Relaxed structures: Mg3Au12In

One point defect at a time was put into Mg3Au12In: Au-on-Mg antisite (site 1 of 2); Au interstitial. The perfect cell has 32 atoms. Its lattice was held, and the atoms relaxed.

A neutral Au-on-Mg antisite (site 1 of 2) in Mg3Au12In (P4/mmm), 32-atom cell, relaxed in r2SCAN:
{"group": "I4/mmm", "cell": {"a": 5.798, "c": 33.459}, "sites": [["Au", "2a", 0, 0, 0], ["Au", "4c", 0, 0.5, 0], ["Au", "4d", 0, 0.5, 0.25], ["Au", "8g", 0, 0.5, 0.1233], ["Au", "16m", 0.248, 0.248, 0.4377], ["Au", "16m", 0.2498, 0.2498, 0.3155], ["In", "4e", 0, 0, 0.2499], ["Mg", "2b", 0, 0, 0.5], ["Mg", "4e", 0, 0, 0.1237], ["Mg", "4e", 0, 0, 0.3772]]}

A neutral Au-on-Mg antisite (site 1 of 2) in Mg3Au12In (P4/mmm), 32-atom cell, relaxed in PBEsol:
{"group": "I4/mmm", "cell": {"a": 5.76, "c": 33.104}, "sites": [["Au", "2a", 0, 0, 0], ["Au", "4c", 0, 0.5, 0], ["Au", "4d", 0, 0.5, 0.25], ["Au", "8g", 0, 0.5, 0.1234], ["Au", "16m", 0.2485, 0.2485, 0.4378], ["Au", "16m", 0.2498, 0.2498, 0.3151], ["In", "4e", 0, 0, 0.2499], ["Mg", "2b", 0, 0, 0.5], ["Mg", "4e", 0, 0, 0.1237], ["Mg", "4e", 0, 0, 0.377]]}

A neutral Au interstitial in Mg3Au12In (P4/mmm), 32-atom cell, relaxed in r2SCAN:
33
Lattice="-4.0995 4.0995 0 -4.0995 -4.0995 0 0 -4.0995 16.7295" pbc="T T T"
Au -2.112 -2.054 -0.001
Mg -4.188 0.036 0.014
Mg -0.058 0.008 0
Au -2.135 2.085 0.018
Au -4.202 -2.124 1.915
Au -2.146 -0.098 1.924
Au -6.26 -0.08 1.976
Au -4.208 1.97 1.997
Mg -4.246 -4.216 3.946
Au -6.216 -2.28 3.869
Au -2.261 -2.209 3.906
Mg -4.223 -0.235 3.928
Au -4.242 1.787 5.64
Au -6.323 -0.341 5.758
Au -2.199 -0.213 5.894
Au -4.317 -2.295 6.024
Au -2.09 -2.544 7.617
Au -7.835 -1.828 8.22
Au -5.384 -0.939 8.425
In -2.887 -0.209 8.579
In -4.28 -3.422 8.851
Au -2.086 -3.764 10.762
Au -4.118 -5.892 10.909
Au -4.069 -1.618 10.902
Au -6.095 -3.743 11.023
Mg -4.054 -3.886 12.79
Au -2.071 -1.874 12.837
Mg -4.155 0.259 12.825
Au -6.151 -1.765 12.867
Au -4.144 -6.019 14.8
Au -6.19 -3.985 14.75
Au -2.097 -3.969 14.831
Au -4.14 -1.935 14.786

A neutral Au interstitial in Mg3Au12In (P4/mmm), 32-atom cell, relaxed in PBEsol:
33
Lattice="-4.0733 4.0733 0 -4.0733 -4.0733 0 0 -4.0733 16.5518" pbc="T T T"
Au -2.101 -2.041 0
Mg -4.168 0.039 0.013
Mg -0.062 0.006 0.001
Au -2.133 2.074 0.018
Au -4.184 -2.11 1.89
Au -2.142 -0.095 1.907
Au -6.228 -0.079 1.959
Au -4.191 1.957 1.985
Au -6.182 -2.258 3.833
Mg -4.229 -4.186 3.909
Au -2.263 -2.194 3.869
Mg -4.206 -0.241 3.893
Au -4.234 1.766 5.568
Au -6.307 -0.34 5.723
Au -2.178 -0.204 5.847
Au -4.279 -2.262 5.978
Au -2.052 -2.529 7.566
Au -7.747 -1.819 8.097
Au -5.324 -0.945 8.33
In -2.856 -0.209 8.503
In -4.251 -3.421 8.747
Au -2.061 -3.734 10.62
Au -4.086 -5.852 10.759
Au -4.038 -1.617 10.785
Au -6.05 -3.718 10.918
Mg -4.022 -3.863 12.651
Au -2.049 -1.866 12.697
Au -6.12 -1.744 12.727
Mg -4.129 0.26 12.68
Au -4.12 -5.982 14.646
Au -6.152 -3.957 14.587
Au -4.117 -1.918 14.621
Au -2.086 -3.942 14.675
